Relaxed structures: SnGe2SiO8

In SnGe2SiO8, every Sn atom was replaced by Zr, Hf or W. Each began in the structure of SnGe2SiO8, and the atoms and the lattice relaxed within its symmetry.

SnGe2SiO8 (Immm), relaxed in PBE (GPAW):
{"group": "Immm", "cell": {"a": 5.884, "b": 6.339, "c": 6.472}, "sites": [["Ge", "4f", 0.2473, 0, 0.5], ["O", "4i", 0, 0, 0.3127], ["O", "4j", 0, 0.5, 0.1921], ["O", "8n", 0.222, 0.3079, 0.5], ["Si", "2b", 0, 0.5, 0.5], ["Sn", "2a", 0, 0, 0]]}

ZrGe2SiO8 (Immm), unstable to distortion according to a learned potential, relaxed in PBE (GPAW):
{"group": "Immm", "cell": {"a": 5.937, "b": 6.314, "c": 6.555}, "sites": [["Ge", "4f", 0.2446, 0, 0.5], ["O", "4i", 0, 0, 0.3124], ["O", "4j", 0, 0.5, 0.1897], ["O", "8n", 0.2182, 0.3081, 0.5], ["Si", "2b", 0, 0.5, 0.5], ["Zr", "2a", 0, 0, 0]]}
